Relaxed structures: Zr2CrTi2Mn

In Zr2CrTi2Mn, every Ti atom was replaced by Fe, Co or Hf. Each began in the structure of Zr2CrTi2Mn, and the atoms and the lattice relaxed within its symmetry.

Zr2CrTi2Mn (Cmcm), relaxed in PBEsol:
{"group": "Cmcm", "cell": {"a": 5.544, "b": 8.338, "c": 8.371}, "sites": [["Cr", "4a", 0, 0, 0], ["Mn", "4c", 0, 0.1604, 0.75], ["Ti", "8g", 0.247, 0.4161, 0.75], ["Zr", "8f", 0, 0.3274, 0.0588]]}

Zr2CrTi2Mn (Cmcm), relaxed in r2SCAN:
{"group": "Cmcm", "cell": {"a": 5.654, "b": 8.221, "c": 8.609}, "sites": [["Cr", "4a", 0, 0, 0], ["Mn", "4c", 0, 0.1626, 0.75], ["Ti", "8g", 0.2485, 0.4207, 0.75], ["Zr", "8f", 0, 0.3254, 0.0579]]}

Zr2CrTi2Mn (Cmcm), relaxed in HSE06 (doubtful: it relaxed to a cell whose proportions differ from the given one's by over 8%):
{"group": "Cmcm", "cell": {"a": 5.834, "b": 7.836, "c": 8.806}, "sites": [["Cr", "4a", 0, 0, 0], ["Mn", "4c", 0, 0.1947, 0.25], ["Ti", "8g", 0.2382, 0.0516, 0.75], ["Zr", "8f", 0, 0.3129, 0.5528]]}

Zr2CrTi2Mn (Cmcm), relaxed in HISS (doubtful: it relaxed to a cell whose proportions differ from the given one's by over 8%):
{"group": "Cmcm", "cell": {"a": 5.912, "b": 7.863, "c": 8.758}, "sites": [["Cr", "4a", 0, 0, 0], ["Mn", "4c", 0, 0.2157, 0.25], ["Ti", "8g", 0.2296, 0.0376, 0.75], ["Zr", "8f", 0, 0.3105, 0.5511]]}

Zr2CrMnFe2 (Cmcm), spin-polarized, relaxed in r2SCAN (doubtful):
{"group": "Cmcm", "cell": {"a": 5.062, "b": 8.927, "c": 8.22}, "sites": [["Cr", "4a", 0, 0, 0], ["Fe", "8g", 0.2443, 0.4155, 0.75], ["Mn", "4c", 0, 0.1693, 0.75], ["Zr", "8f", 0, 0.3339, 0.0618]]}

Zr2CrMnCo2 (Cmcm), spin-polarized, relaxed in r2SCAN (doubtful):
{"group": "Cmcm", "cell": {"a": 4.942, "b": 8.743, "c": 8.404}, "sites": [["Co", "8g", 0.2473, 0.4206, 0.75], ["Cr", "4a", 0, 0, 0], ["Mn", "4c", 0, 0.1725, 0.75], ["Zr", "8f", 0, 0.3328, 0.0637]]}

Zr2CrMnCo2 (Cmcm), spin-polarized, relaxed in HISS (doubtful):
{"group": "Cmcm", "cell": {"a": 5.249, "b": 8.944, "c": 9.131}, "sites": [["Co", "8g", 0.2442, 0.4397, 0.75], ["Cr", "4a", 0, 0, 0], ["Mn", "4c", 0, 0.196, 0.75], ["Zr", "8f", 0, 0.3326, 0.0674]]}

Zr2CrHf2Mn (Cmcm), unstable to distortion according to a learned potential, relaxed in r2SCAN:
{"group": "Cmcm", "cell": {"a": 6.012, "b": 8.501, "c": 8.721}, "sites": [["Cr", "4a", 0, 0, 0], ["Hf", "8g", 0.2455, 0.4269, 0.25], ["Mn", "4c", 0, 0.1677, 0.25], ["Zr", "8f", 0, 0.3191, 0.5538]]}

Zr2CrHf2Mn (Cmcm), unstable to distortion according to a learned potential, relaxed in HSE06 (doubtful: it relaxed to a cell whose proportions differ from the given one's by over 8%):
{"group": "Cmcm", "cell": {"a": 6.203, "b": 8.186, "c": 8.959}, "sites": [["Cr", "4a", 0, 0, 0], ["Hf", "8g", 0.2423, 0.0414, 0.75], ["Mn", "4c", 0, 0.2069, 0.25], ["Zr", "8f", 0, 0.304, 0.5442]]}

Zr2CrHf2Mn (Cmcm), unstable to distortion according to a learned potential, relaxed in HISS (doubtful: it relaxed to a cell whose proportions differ from the given one's by over 8%):
{"group": "Cmcm", "cell": {"a": 6.232, "b": 8.209, "c": 8.974}, "sites": [["Cr", "4a", 0, 0, 0], ["Hf", "8g", 0.2372, 0.035, 0.25], ["Mn", "4c", 0, 0.2179, 0.75], ["Zr", "8f", 0, 0.3041, 0.0445]]}

Zr2CrHf2Mn (Cmcm), held on the lattice of Zr2CrTi2Mn, relaxed in PBEsol:
{"group": "Cmcm", "cell": {"a": 5.543, "b": 8.339, "c": 8.371}, "sites": [["Cr", "4a", 0, 0, 0], ["Hf", "8g", 0.2443, 0.4173, 0.75], ["Mn", "4c", 0, 0.1618, 0.75], ["Zr", "8f", 0, 0.3255, 0.0568]]}

Zr2CrHf2Mn (Cmcm), held on the lattice of Zr2CrTi2Mn, relaxed in r2SCAN:
{"group": "Cmcm", "cell": {"a": 5.654, "b": 8.221, "c": 8.609}, "sites": [["Cr", "4a", 0, 0, 0], ["Hf", "8g", 0.2447, 0.4207, 0.75], ["Mn", "4c", 0, 0.1636, 0.75], ["Zr", "8f", 0, 0.3237, 0.0549]]}

Zr2CrHf2Mn (Cmcm), held on the lattice of Zr2CrTi2Mn, relaxed in HSE06 (doubtful: it relaxed to a cell whose proportions differ from the given one's by over 8%):
{"group": "Cmcm", "cell": {"a": 5.834, "b": 7.837, "c": 8.807}, "sites": [["Cr", "4a", 0, 0, 0], ["Hf", "8g", 0.2492, 0.0553, 0.25], ["Mn", "4c", 0, 0.1903, 0.75], ["Zr", "8f", 0, 0.311, 0.0475]]}

Zr2CrHf2Mn (Cmcm), held on the lattice of Zr2CrTi2Mn, relaxed in HISS (doubtful: it relaxed to a cell whose proportions differ from the given one's by over 8%):
{"group": "Cmcm", "cell": {"a": 5.914, "b": 7.868, "c": 8.754}, "sites": [["Cr", "4a", 0, 0, 0], ["Hf", "8g", 0.2419, 0.0402, 0.75], ["Mn", "4c", 0, 0.2114, 0.25], ["Zr", "8f", 0, 0.3079, 0.5467]]}
